Relaxed structures: ScZr2C3

Biaxial strain was applied to ScZr2C3 in the (110) plane. Positive strain is tensile. Indices refer to the conventional cell of the ordered crystal (I4/mmm). On the cubic axes of the simpler crystal in which Sc and Zr aren't told apart, (110) is of the type {100}. The atoms and the rest of the lattice relaxed, so that the only stress is the imposed one.

ScZr2C3 (I4/mmm), +1.5% biaxial strain in the (110) plane, relaxed in LDA (GPAW):
{"group": "Fmmm", "cell": {"a": 4.585, "b": 4.685, "c": 14.045}, "sites": [["C", "4b", 0, 0, 0.5], ["C", "8i", 0, 0, 0.1674], ["Sc", "4a", 0, 0, 0], ["Zr", "8i", 0, 0, 0.3345]]}

ScZr2C3 (I4/mmm), +3% biaxial strain in the (110) plane, relaxed in LDA (GPAW):
{"group": "Fmmm", "cell": {"a": 4.556, "b": 4.754, "c": 14.253}, "sites": [["C", "4b", 0, 0, 0.5], ["C", "8i", 0, 0, 0.1677], ["Sc", "4a", 0, 0, 0], ["Zr", "8i", 0, 0, 0.3344]]}

ScZr2C3 (I4/mmm), +4.5% biaxial strain in the (110) plane, relaxed in LDA (GPAW):
{"group": "Fmmm", "cell": {"a": 4.529, "b": 4.824, "c": 14.46}, "sites": [["C", "4b", 0, 0, 0.5], ["C", "8i", 0, 0, 0.1679], ["Sc", "4a", 0, 0, 0], ["Zr", "8i", 0, 0, 0.3343]]}

ScZr2C3 (I4/mmm), +4.5% biaxial strain in the (110) plane, other dimensions held, relaxed in LDA (GPAW):
{"group": "Fmmm", "cell": {"a": 4.616, "b": 4.824, "c": 14.46}, "sites": [["C", "4b", 0, 0, 0.5], ["C", "8i", 0, 0, 0.1682], ["Sc", "4a", 0, 0, 0], ["Zr", "8i", 0, 0, 0.3342]]}
